Crystal record: Ge2Si3C2 (R3m)

The starting structure is that of Si (Fd-3m), with 2/7 of the Si replaced by C and 2/7 of the Si replaced by Ge in one ordered arrangement.

Method
Structure relaxed by r2SCAN in our DFT code. Relaxed separately: PBEsol (our DFT code) and the machine-learned potential MACE-MPA-0.

Computing times, on virtual CPUs of a shared AMD EPYC server
Method | k-points | One run
r2SCAN (our DFT code) | 10×10×10 | 3.4 min on 2 CPUs
PBEsol (our DFT code) | 10×10×10 | 3.2 min on 1 CPU
SCAN+rVV10 (VASP) | 10×10×10 | not given
r2SCAN+SOC (our DFT code) | 10×10×10 | 2.6 min on 4 CPUs
HSE06 (our DFT code) | 10×10×10 | 97 s on 16 CPUs
MACE-MPA-0 | n/a | under 1 s on 1 CPU
One run is the wall time to compute the 14-atom cell from scratch, at fixed geometry with those k-points, plus any analysis of its bands, orbitals and charges, which differs between methods.

The formation energy's elemental references include diamond-cubic C. The hardness isn't simulated, but is estimated as 0.151 times the shear modulus, by Teter's empirical rule. In tests on known covalent crystals, that was typically within 20% of the measured hardness, and at times 50% off. It leaves out the hardening of real samples by alloying, dopants and other defects.

Properties
Property | r2SCAN | PBEsol | MACE-MPA-0
Formation energy (eV/atom) | 0.394 | 0.395 | 0.343
Volume per atom (Å³) | 14.97 | 14.70 | 15.00
Bulk modulus (GPa) | n/a | 110 | 117
Vickers hardness estimate (GPa) | n/a | 5.9 | 7.3

It has no band gap in r2SCAN. It has none in HSE06 either. The tight-binding model GFN1-xTB disagrees on the volume per atom, giving 16.43 Å³.

Stability
At 0 K, r2SCAN finds no imaginary vibration at the zone centre. In r2SCAN it is unstable against its elements.

Structure
data_Ge2Si3C2
_symmetry_space_group_name_H-M 'R3m'
_symmetry_Int_Tables_number 160
_cell_length_a 3.442
_cell_length_b 3.442
_cell_length_c 61.285
_cell_angle_alpha 90
_cell_angle_beta 90
_cell_angle_gamma 120
loop_
_atom_site_label
_atom_site_fract_x
_atom_site_fract_y
_atom_site_fract_z
C1 0 0 0.5285
C2 0 0 0.7833
C3 0 0 0.0741
C4 0 0 0.3647
Si1 0 0 0.9658
Si2 0 0 0.2449
Si3 0 0 0.928
Si4 0 0 0.8141
Si5 0 0 0.4977
Si6 0 0 0.689
Ge1 0 0 0.6503
Ge2 0 0 0.2058
Ge3 0 0 0.1064
Ge4 0 0 0.3973